Ni2BC (Amm2)

This crystal was modelled from NiB (Cmcm) by making a 1 + 1 superlattice of B and C (001) planes.

Method
The geometry is from r2SCAN (our DFT code, 500 eV cutoff) under symmetry constraints. Values from the hybrid HSE06 (our DFT code) and PBEsol (our DFT code) follow a separate relaxation.

Computing times, on virtual CPUs of a shared AMD EPYC server
Method | k-points | One run
r2SCAN (our DFT code) | 14×13×14 | 72 s on 1 CPU
r2SCAN (VASP) | 14×13×14 | not given
PBEsol (our DFT code) | 14×13×14 | 53 s on 1 CPU
SCAN (VASP) | 14×13×14 | not given
MS-B86bl (VASP) | 14×13×14 | not given
HSE06 (our DFT code) | 13×12×13 | 57 s on 6 CPUs
RPA@r2SCAN (VASP) | n/a | not given
One run is the wall time to compute the 4-atom cell from scratch, at fixed geometry with those k-points, plus any analysis of its bands, orbitals and charges, which differs between methods. The RPA's time for a cell covers about twenty starts of its program, on the primitive cell and several k-meshes, which count as one run.

The properties listed below are for a state with no moment on Ni. The formation energy's elemental references include diamond-cubic C. HSE06 tends to make a metal's bands too wide and its moments too large, so a GGA is often nearer to measurement. The density of states is a broadened average over interpolated bands, and can be 20% or more from the value at the Fermi level itself.

Structure
The crystal is orthorhombic (Amm2). Its primitive cell in JSON:
{"lattice_angstrom": [[-1.2069, 3.0528, 0.0], [0.0, 0.0, 2.7566], [3.8835, -0.2297, 0.0]], "species": ["C", "B", "Ni", "Ni"], "fractional": [[0.4411, 0.75, 0.8822], [0.5504, 0.25, 0.1009], [0.1624, 0.75, 0.3249], [0.846, 0.25, 0.6921]]}

Stability
At 0 K, r2SCAN in the program VASP finds almost no stiffness against one strain, though PBEsol finds no imaginary vibration at the zone centre. In r2SCAN it is unstable against its elements. The RPA's numerical error is about 5 meV per atom in a crystal with a clear gap and 15 in one without, or at times three times that, so it doesn't resolve smaller differences. Its formation energies count from magnetic elements whose own energies can be 0.1 to 0.2 eV per atom off. In RPA@r2SCAN (VASP), at the r2SCAN geometry, this crystal's formation energy from the elements is 0.188 eV/atom.

Properties
Formation energy (eV/atom): r2SCAN gives 0.160, HSE06 gives 0.195, PBEsol gives 0.118
Volume per atom (Å³): r2SCAN gives 7.98, HSE06 gives 7.89, PBEsol gives 7.86
Bulk modulus (GPa): r2SCAN gives 256, PBEsol gives 270
Density of states within 0.4 eV of E_F (states/eV per atom): r2SCAN gives 0.47, HSE06 gives 0.29, PBEsol gives 0.50
Shear modulus (GPa): r2SCAN gives 53, PBEsol gives 49
Debye temperature from elasticity (K): r2SCAN gives 456, PBEsol gives 437

It has no band gap in r2SCAN, and the states at the Fermi level are mainly Ni d. It has none in HSE06 either.